Relaxed structures: Hg3Zn3Se4Te2

In Hg3Zn3Se4Te2, a fraction x of the Se atoms was replaced by S. Every composition used one cell of 12 atoms with 4 of these sites, and the atoms and the lattice relaxed.

Hg3Zn3Se4Te2 (Cm), relaxed in r2SCANh (our DFT code):
{"group": "Cm", "cell": {"a": 15.814, "b": 4.281, "c": 10.239, "beta": 105.69}, "sites": [["Hg", "2a", 0.1145, 0.5, 0.7206], ["Hg", "2a", 0.3921, 0.5, 0.7695], ["Hg", "2a", 0.4405, 0.5, 0.3835], ["Se", "2a", 0.1003, 0, 0.5604], ["Se", "2a", 0.3095, 0.5, 0.5053], ["Se", "2a", 0.4305, 0, 0.2239], ["Se", "2a", 0.4915, 0, 0.8547], ["Te", "2a", 0.1492, 0, 0.1837], ["Te", "2a", 0.2704, 0.5, 0.9223], ["Zn", "2a", 0.0489, 0.5, 0.1044], ["Zn", "2a", 0.2211, 0, 0.4497], ["Zn", "2a", 0.2815, 0, 0.0721]]}

Hg3Zn3Se4Te2 (Cm), relaxed in optB88-vdW (SIESTA):
{"group": "Cm", "cell": {"a": 16.034, "b": 4.37, "c": 10.405, "beta": 105.49}, "sites": [["Hg", "2a", 0.12, 0.5, 0.717], ["Hg", "2a", 0.397, 0.5, 0.772], ["Hg", "2a", 0.4342, 0.5, 0.3807], ["Se", "2a", 0.0957, 0, 0.559], ["Se", "2a", 0.3069, 0.5, 0.5089], ["Se", "2a", 0.4309, 0, 0.2257], ["Se", "2a", 0.495, 0, 0.8525], ["Te", "2a", 0.1484, 0, 0.184], ["Te", "2a", 0.2731, 0.5, 0.9236], ["Zn", "2a", 0.0487, 0.5, 0.1023], ["Zn", "2a", 0.2183, 0, 0.4508], ["Zn", "2a", 0.2817, 0, 0.0734]]}

Hg3Zn3Se3STe2 (Cm), relaxed in r2SCAN+D3(BJ) (our DFT code):
{"group": "Cm", "cell": {"a": 15.575, "b": 4.243, "c": 10.135, "beta": 105.69}, "sites": [["Hg", "2a", 0.1157, 0.5, 0.7269], ["Hg", "2a", 0.391, 0.5, 0.7609], ["Hg", "2a", 0.4433, 0.5, 0.3759], ["S", "2a", 0.43, 0, 0.2251], ["Se", "2a", 0.1007, 0, 0.5618], ["Se", "2a", 0.3093, 0.5, 0.4976], ["Se", "2a", 0.4899, 0, 0.8573], ["Te", "2a", 0.1466, 0, 0.1815], ["Te", "2a", 0.2744, 0.5, 0.9278], ["Zn", "2a", 0.0429, 0.5, 0.1093], ["Zn", "2a", 0.2201, 0, 0.4467], ["Zn", "2a", 0.286, 0, 0.0791]]}

Hg3Zn3Se2S2Te2 (Cm), relaxed in r2SCAN+D3(BJ) (our DFT code):
{"group": "Cm", "cell": {"a": 15.488, "b": 4.216, "c": 10.039, "beta": 105.67}, "sites": [["Hg", "2a", 0.1118, 0.5, 0.7305], ["Hg", "2a", 0.3968, 0.5, 0.7681], ["Hg", "2a", 0.4424, 0.5, 0.3727], ["S", "2a", 0.431, 0, 0.2214], ["S", "2a", 0.4897, 0, 0.8576], ["Se", "2a", 0.0989, 0, 0.5635], ["Se", "2a", 0.311, 0.5, 0.5018], ["Te", "2a", 0.1462, 0, 0.181], ["Te", "2a", 0.274, 0.5, 0.9256], ["Zn", "2a", 0.0422, 0.5, 0.0988], ["Zn", "2a", 0.2204, 0, 0.4499], ["Zn", "2a", 0.2857, 0, 0.0791]]}

Hg3Zn3Se2S2Te2 (Cm), relaxed in r2SCANh (our DFT code):
{"group": "Cm", "cell": {"a": 15.56, "b": 4.232, "c": 10.073, "beta": 105.63}, "sites": [["Hg", "2a", 0.1111, 0.5, 0.7292], ["Hg", "2a", 0.3968, 0.5, 0.7699], ["Hg", "2a", 0.4423, 0.5, 0.3727], ["S", "2a", 0.4308, 0, 0.2215], ["S", "2a", 0.4897, 0, 0.8571], ["Se", "2a", 0.0986, 0, 0.5632], ["Se", "2a", 0.312, 0.5, 0.5032], ["Te", "2a", 0.1466, 0, 0.1814], ["Te", "2a", 0.2729, 0.5, 0.9242], ["Zn", "2a", 0.0425, 0.5, 0.0989], ["Zn", "2a", 0.2209, 0, 0.4505], ["Zn", "2a", 0.2859, 0, 0.0783]]}

Hg3Zn3Se2S2Te2 (Cm), relaxed in optB88-vdW (SIESTA):
{"group": "Cm", "cell": {"a": 15.772, "b": 4.32, "c": 10.223, "beta": 105.46}, "sites": [["Hg", "2a", 0.1133, 0.5, 0.7301], ["Hg", "2a", 0.399, 0.5, 0.7688], ["Hg", "2a", 0.4419, 0.5, 0.3698], ["S", "2a", 0.431, 0, 0.2228], ["S", "2a", 0.4894, 0, 0.855], ["Se", "2a", 0.097, 0, 0.5651], ["Se", "2a", 0.3117, 0.5, 0.5025], ["Te", "2a", 0.145, 0, 0.1815], ["Te", "2a", 0.275, 0.5, 0.9258], ["Zn", "2a", 0.041, 0.5, 0.096], ["Zn", "2a", 0.22, 0, 0.452], ["Zn", "2a", 0.2858, 0, 0.0805]]}

Hg3Zn3SeS3Te2 (Cm), relaxed in r2SCAN+D3(BJ) (our DFT code):
{"group": "Cm", "cell": {"a": 15.37, "b": 4.178, "c": 9.987, "beta": 105.77}, "sites": [["Hg", "2a", 0.1112, 0.5, 0.7325], ["Hg", "2a", 0.393, 0.5, 0.7568], ["Hg", "2a", 0.4415, 0.5, 0.3794], ["S", "2a", 0.3103, 0.5, 0.4995], ["S", "2a", 0.4305, 0, 0.2255], ["S", "2a", 0.4872, 0, 0.8555], ["Se", "2a", 0.1019, 0, 0.5637], ["Te", "2a", 0.1464, 0, 0.1823], ["Te", "2a", 0.2755, 0.5, 0.9248], ["Zn", "2a", 0.0406, 0.5, 0.0991], ["Zn", "2a", 0.2263, 0, 0.4518], ["Zn", "2a", 0.2856, 0, 0.0792]]}

Hg3Zn3S4Te2 (Cm), relaxed in r2SCAN+D3(BJ) (our DFT code):
{"group": "Cm", "cell": {"a": 15.238, "b": 4.157, "c": 9.904, "beta": 105.65}, "sites": [["Hg", "2a", 0.1144, 0.5, 0.7196], ["Hg", "2a", 0.3965, 0.5, 0.7588], ["Hg", "2a", 0.4413, 0.5, 0.3841], ["S", "2a", 0.1, 0, 0.5617], ["S", "2a", 0.3076, 0.5, 0.5018], ["S", "2a", 0.4309, 0, 0.2281], ["S", "2a", 0.4913, 0, 0.8523], ["Te", "2a", 0.1458, 0, 0.1848], ["Te", "2a", 0.2753, 0.5, 0.9237], ["Zn", "2a", 0.0407, 0.5, 0.0976], ["Zn", "2a", 0.221, 0, 0.4571], ["Zn", "2a", 0.2851, 0, 0.0805]]}

Hg3Zn3S4Te2 (Cm), relaxed in r2SCANh (our DFT code):
{"group": "Cm", "cell": {"a": 15.311, "b": 4.173, "c": 9.939, "beta": 105.61}, "sites": [["Hg", "2a", 0.1134, 0.5, 0.7184], ["Hg", "2a", 0.3964, 0.5, 0.7611], ["Hg", "2a", 0.4414, 0.5, 0.3834], ["S", "2a", 0.0996, 0, 0.5614], ["S", "2a", 0.3089, 0.5, 0.5034], ["S", "2a", 0.4308, 0, 0.2279], ["S", "2a", 0.4911, 0, 0.8519], ["Te", "2a", 0.1464, 0, 0.1852], ["Te", "2a", 0.2739, 0.5, 0.9221], ["Zn", "2a", 0.0413, 0.5, 0.0979], ["Zn", "2a", 0.2216, 0, 0.4577], ["Zn", "2a", 0.2853, 0, 0.0796]]}

Hg3Zn3S4Te2 (Cm), relaxed in optB88-vdW (SIESTA):
{"group": "Cm", "cell": {"a": 15.511, "b": 4.264, "c": 10.062, "beta": 105.54}, "sites": [["Hg", "2a", 0.1167, 0.5, 0.7205], ["Hg", "2a", 0.3976, 0.5, 0.7569], ["Hg", "2a", 0.4418, 0.5, 0.3833], ["S", "2a", 0.0991, 0, 0.5649], ["S", "2a", 0.3072, 0.5, 0.5004], ["S", "2a", 0.4315, 0, 0.231], ["S", "2a", 0.4904, 0, 0.8478], ["Te", "2a", 0.1439, 0, 0.1842], ["Te", "2a", 0.2774, 0.5, 0.9253], ["Zn", "2a", 0.0389, 0.5, 0.0939], ["Zn", "2a", 0.22, 0, 0.4586], ["Zn", "2a", 0.2856, 0, 0.0832]]}
